Relaxed structures: PbGeSSe

Biaxial strain was applied to PbGeSSe in the (010) plane. Positive strain is tensile. Indices refer to the conventional cell of the ordered crystal (Pmc21). The atoms and the rest of the lattice relaxed, so that the only stress is the imposed one.

PbGeSSe (Pmc21), relaxed in LAK (VASP) (doubtful: it relaxed to a cell whose proportions differ from the given one's by over 8%):
{"group": "Pmc2_1", "cell": {"a": 4.037, "b": 4.674, "c": 11.733}, "sites": [["Ge", "2a", 0, 0.1191, 0.6371], ["Pb", "2b", 0.5, 0.4099, 0.3864], ["S", "2a", 0, 0.1954, 0.8376], ["Se", "2b", 0.5, 0.2367, 0.1388]]}

PbGeSSe (Pmc21), -0.5% biaxial strain in the (010) plane, relaxed in PBEsol (VASP):
{"group": "Pmc2_1", "cell": {"a": 3.997, "b": 4.188, "c": 11.171}, "sites": [["Ge", "2a", 0, 0.1615, 0.6341], ["Pb", "2b", 0.5, 0.3267, 0.3944], ["S", "2a", 0, 0.215, 0.8416], ["Se", "2b", 0.5, 0.2432, 0.13]]}

PbGeSSe (Pmc21), -0.5% biaxial strain in the (010) plane, relaxed in LAK (VASP) (doubtful: it relaxed to a cell whose proportions differ from the given one's by over 8%):
{"group": "Pmc2_1", "cell": {"a": 4.019, "b": 4.701, "c": 11.679}, "sites": [["Ge", "2a", 0, 0.1187, 0.6365], ["Pb", "2b", 0.5, 0.4115, 0.3873], ["S", "2a", 0, 0.1957, 0.8377], ["Se", "2b", 0.5, 0.2357, 0.1386]]}

PbGeSSe (Pmc21), -1% biaxial strain in the (010) plane, relaxed in PBEsol (VASP):
{"group": "Pmc2_1", "cell": {"a": 3.976, "b": 4.212, "c": 11.115}, "sites": [["Ge", "2a", 0, 0.1604, 0.6336], ["Pb", "2b", 0.5, 0.3278, 0.3947], ["S", "2a", 0, 0.2153, 0.8419], ["Se", "2b", 0.5, 0.2422, 0.1298]]}

PbGeSSe (Pmc21), -1% biaxial strain in the (010) plane, relaxed in LAK (VASP) (doubtful: it relaxed to a cell whose proportions differ from the given one's by over 8%):
{"group": "Pmc2_1", "cell": {"a": 3.999, "b": 4.732, "c": 11.621}, "sites": [["Ge", "2a", 0, 0.1185, 0.6358], ["Pb", "2b", 0.5, 0.4129, 0.3881], ["S", "2a", 0, 0.1963, 0.8378], ["Se", "2b", 0.5, 0.2343, 0.1383]]}

PbGeSSe (Pmc21), -1.5% biaxial strain in the (010) plane, relaxed in PBEsol (VASP):
{"group": "Pmc2_1", "cell": {"a": 3.956, "b": 4.238, "c": 11.059}, "sites": [["Ge", "2a", 0, 0.1585, 0.6331], ["Pb", "2b", 0.5, 0.33, 0.395], ["S", "2a", 0, 0.2153, 0.8422], ["Se", "2b", 0.5, 0.2416, 0.1297]]}

PbGeSSe (Pmc21), -1.5% biaxial strain in the (010) plane, relaxed in LAK (VASP) (doubtful: it relaxed to a cell whose proportions differ from the given one's by over 8%):
{"group": "Pmc2_1", "cell": {"a": 3.979, "b": 4.761, "c": 11.562}, "sites": [["Ge", "2a", 0, 0.118, 0.6352], ["Pb", "2b", 0.5, 0.4145, 0.3889], ["S", "2a", 0, 0.1962, 0.8379], ["Se", "2b", 0.5, 0.2333, 0.138]]}

PbGeSSe (Pmc21), -1.5% biaxial strain in the (010) plane, other dimensions held, relaxed in PBEsol (VASP):
{"group": "Pmc2_1", "cell": {"a": 3.956, "b": 4.165, "c": 11.059}, "sites": [["Ge", "2a", 0, 0.1638, 0.6333], ["Pb", "2b", 0.5, 0.3159, 0.3955], ["S", "2a", 0, 0.219, 0.842], ["Se", "2b", 0.5, 0.2449, 0.1292]]}

PbGeSSe (Pmc21), -1.5% biaxial strain in the (010) plane, other dimensions held, relaxed in LAK (VASP) (doubtful: it relaxed to a cell whose proportions differ from the given one's by over 8%):
{"group": "Pmc2_1", "cell": {"a": 3.979, "b": 4.669, "c": 11.562}, "sites": [["Ge", "2a", 0, 0.1225, 0.6353], ["Pb", "2b", 0.5, 0.4057, 0.3896], ["S", "2a", 0, 0.1964, 0.8381], ["Se", "2b", 0.5, 0.2348, 0.137]]}
